Relaxed structures: Mo2SSeTe2

Biaxial strain was applied to Mo2SSeTe2 in the (0001) plane. Positive strain is tensile. The atoms and the rest of the lattice relaxed, so that the only stress is the imposed one.

Mo2SSeTe2 (P3m1), relaxed in rev-vdW-DF2 (Quantum ESPRESSO):
{"group": "P3m1", "cell": {"a": 3.385, "c": 13.416}, "sites": [["Mo", "1a", 0, 0, 0.7473], ["Mo", "1c", "2/3", "1/3", 0.2571], ["S", "1a", 0, 0, 0.368], ["Se", "1a", 0, 0, 0.1332], ["Te", "1c", "2/3", "1/3", 0.6068], ["Te", "1c", "2/3", "1/3", 0.8876]]}

Mo2SSeTe2 (P3m1), -2% biaxial strain in the (0001) plane, relaxed in r2SCAN+rVV10 (VASP):
{"group": "P3m1", "cell": {"a": 3.317, "c": 13.622}, "sites": [["Mo", "1a", 0, 0, 0.7473], ["Mo", "1c", "2/3", "1/3", 0.257], ["S", "1a", 0, 0, 0.367], ["Se", "1a", 0, 0, 0.1343], ["Te", "1c", "2/3", "1/3", 0.6086], ["Te", "1c", "2/3", "1/3", 0.8858]]}

Mo2SSeTe2 (P3m1), -2% biaxial strain in the (0001) plane, relaxed in rev-vdW-DF2 (Quantum ESPRESSO):
{"group": "P3m1", "cell": {"a": 3.318, "c": 13.546}, "sites": [["Mo", "1a", 0, 0, 0.7472], ["Mo", "1c", "2/3", "1/3", 0.2572], ["S", "1a", 0, 0, 0.3685], ["Se", "1a", 0, 0, 0.1329], ["Te", "1c", "2/3", "1/3", 0.6059], ["Te", "1c", "2/3", "1/3", 0.8883]]}

Mo2SSeTe2 (P3m1), -2% biaxial strain in the (0001) plane, relaxed in LDA (GPAW):
{"group": "P3m1", "cell": {"a": 3.25, "c": 13.185}, "sites": [["Mo", "1a", 0, 0, 0.7474], ["Mo", "1c", "2/3", "1/3", 0.2572], ["S", "1a", 0, 0, 0.3705], ["Se", "1a", 0, 0, 0.1305], ["Te", "1c", "2/3", "1/3", 0.6047], ["Te", "1c", "2/3", "1/3", 0.8897]]}

Mo2SSeTe2 (P3m1), -1% biaxial strain in the (0001) plane, relaxed in r2SCAN+rVV10 (VASP):
{"group": "P3m1", "cell": {"a": 3.35, "c": 13.555}, "sites": [["Mo", "1a", 0, 0, 0.7473], ["Mo", "1c", "2/3", "1/3", 0.2569], ["S", "1a", 0, 0, 0.3668], ["Se", "1a", 0, 0, 0.1345], ["Te", "1c", "2/3", "1/3", 0.609], ["Te", "1c", "2/3", "1/3", 0.8854]]}

Mo2SSeTe2 (P3m1), -1% biaxial strain in the (0001) plane, relaxed in rev-vdW-DF2 (Quantum ESPRESSO):
{"group": "P3m1", "cell": {"a": 3.352, "c": 13.479}, "sites": [["Mo", "1a", 0, 0, 0.7473], ["Mo", "1c", "2/3", "1/3", 0.2571], ["S", "1a", 0, 0, 0.3682], ["Se", "1a", 0, 0, 0.1331], ["Te", "1c", "2/3", "1/3", 0.6063], ["Te", "1c", "2/3", "1/3", 0.8879]]}

Mo2SSeTe2 (P3m1), -1% biaxial strain in the (0001) plane, relaxed in LDA (GPAW):
{"group": "P3m1", "cell": {"a": 3.283, "c": 13.117}, "sites": [["Mo", "1a", 0, 0, 0.7475], ["Mo", "1c", "2/3", "1/3", 0.2571], ["S", "1a", 0, 0, 0.3702], ["Se", "1a", 0, 0, 0.1307], ["Te", "1c", "2/3", "1/3", 0.6051], ["Te", "1c", "2/3", "1/3", 0.8894]]}

Mo2SSeTe2 (P3m1), +1% biaxial strain in the (0001) plane, relaxed in r2SCAN+rVV10 (VASP):
{"group": "P3m1", "cell": {"a": 3.418, "c": 13.426}, "sites": [["Mo", "1a", 0, 0, 0.7474], ["Mo", "1c", "2/3", "1/3", 0.2569], ["S", "1a", 0, 0, 0.3664], ["Se", "1a", 0, 0, 0.1347], ["Te", "1c", "2/3", "1/3", 0.6098], ["Te", "1c", "2/3", "1/3", 0.8848]]}

Mo2SSeTe2 (P3m1), +1% biaxial strain in the (0001) plane, relaxed in rev-vdW-DF2 (Quantum ESPRESSO):
{"group": "P3m1", "cell": {"a": 3.42, "c": 13.35}, "sites": [["Mo", "1a", 0, 0, 0.7473], ["Mo", "1c", "2/3", "1/3", 0.2571], ["S", "1a", 0, 0, 0.3678], ["Se", "1a", 0, 0, 0.1334], ["Te", "1c", "2/3", "1/3", 0.6072], ["Te", "1c", "2/3", "1/3", 0.8871]]}

Mo2SSeTe2 (P3m1), +1% biaxial strain in the (0001) plane, relaxed in LDA (GPAW):
{"group": "P3m1", "cell": {"a": 3.35, "c": 12.985}, "sites": [["Mo", "1a", 0, 0, 0.7476], ["Mo", "1c", "2/3", "1/3", 0.257], ["S", "1a", 0, 0, 0.3697], ["Se", "1a", 0, 0, 0.1309], ["Te", "1c", "2/3", "1/3", 0.6059], ["Te", "1c", "2/3", "1/3", 0.8888]]}

Mo2SSeTe2 (P3m1), +2% biaxial strain in the (0001) plane, relaxed in r2SCAN+rVV10 (VASP) (doubtful: two programs disagree under rev-vdW-DF2):
{"group": "P3m1", "cell": {"a": 3.452, "c": 13.358}, "sites": [["Mo", "1a", 0, 0, 0.7474], ["Mo", "1c", "2/3", "1/3", 0.2569], ["S", "1a", 0, 0, 0.3662], ["Se", "1a", 0, 0, 0.1348], ["Te", "1c", "2/3", "1/3", 0.6101], ["Te", "1c", "2/3", "1/3", 0.8844]]}

Mo2SSeTe2 (P3m1), +2% biaxial strain in the (0001) plane, relaxed in rev-vdW-DF2 (Quantum ESPRESSO) (doubtful: two programs disagree under rev-vdW-DF2):
{"group": "P3m1", "cell": {"a": 3.454, "c": 13.263}, "sites": [["Mo", "1a", 0, 0, 0.7471], ["Mo", "1c", "2/3", "1/3", 0.2574], ["S", "1a", 0, 0, 0.3679], ["Se", "1a", 0, 0, 0.1337], ["Te", "1c", "2/3", "1/3", 0.6072], ["Te", "1c", "2/3", "1/3", 0.8868]]}

Mo2SSeTe2 (P3m1), +2% biaxial strain in the (0001) plane, relaxed in LDA (GPAW):
{"group": "P3m1", "cell": {"a": 3.383, "c": 12.913}, "sites": [["Mo", "1a", 0, 0, 0.7476], ["Mo", "1c", "2/3", "1/3", 0.2571], ["S", "1a", 0, 0, 0.3695], ["Se", "1a", 0, 0, 0.1311], ["Te", "1c", "2/3", "1/3", 0.6062], ["Te", "1c", "2/3", "1/3", 0.8885]]}

Mo2SSeTe2 (P3m1), +2% biaxial strain in the (0001) plane, other dimensions held, relaxed in r2SCAN+rVV10 (VASP):
{"group": "P3m1", "cell": {"a": 3.452, "c": 13.488}, "sites": [["Mo", "1a", 0, 0, 0.7475], ["Mo", "1c", "2/3", "1/3", 0.2568], ["S", "1a", 0, 0, 0.3652], ["Se", "1a", 0, 0, 0.1358], ["Te", "1c", "2/3", "1/3", 0.6114], ["Te", "1c", "2/3", "1/3", 0.8833]]}

Mo2SSeTe2 (P3m1), +2% biaxial strain in the (0001) plane, other dimensions held, relaxed in rev-vdW-DF2 (Quantum ESPRESSO):
{"group": "P3m1", "cell": {"a": 3.454, "c": 13.408}, "sites": [["Mo", "1a", 0, 0, 0.7474], ["Mo", "1c", "2/3", "1/3", 0.2571], ["S", "1a", 0, 0, 0.3666], ["Se", "1a", 0, 0, 0.1345], ["Te", "1c", "2/3", "1/3", 0.6088], ["Te", "1c", "2/3", "1/3", 0.8856]]}

Mo2SSeTe2 (P3m1), +2% biaxial strain in the (0001) plane, other dimensions held, relaxed in LDA (GPAW):
{"group": "P3m1", "cell": {"a": 3.383, "c": 13.046}, "sites": [["Mo", "1a", 0, 0, 0.7477], ["Mo", "1c", "2/3", "1/3", 0.2569], ["S", "1a", 0, 0, 0.3684], ["Se", "1a", 0, 0, 0.1321], ["Te", "1c", "2/3", "1/3", 0.6076], ["Te", "1c", "2/3", "1/3", 0.8873]]}
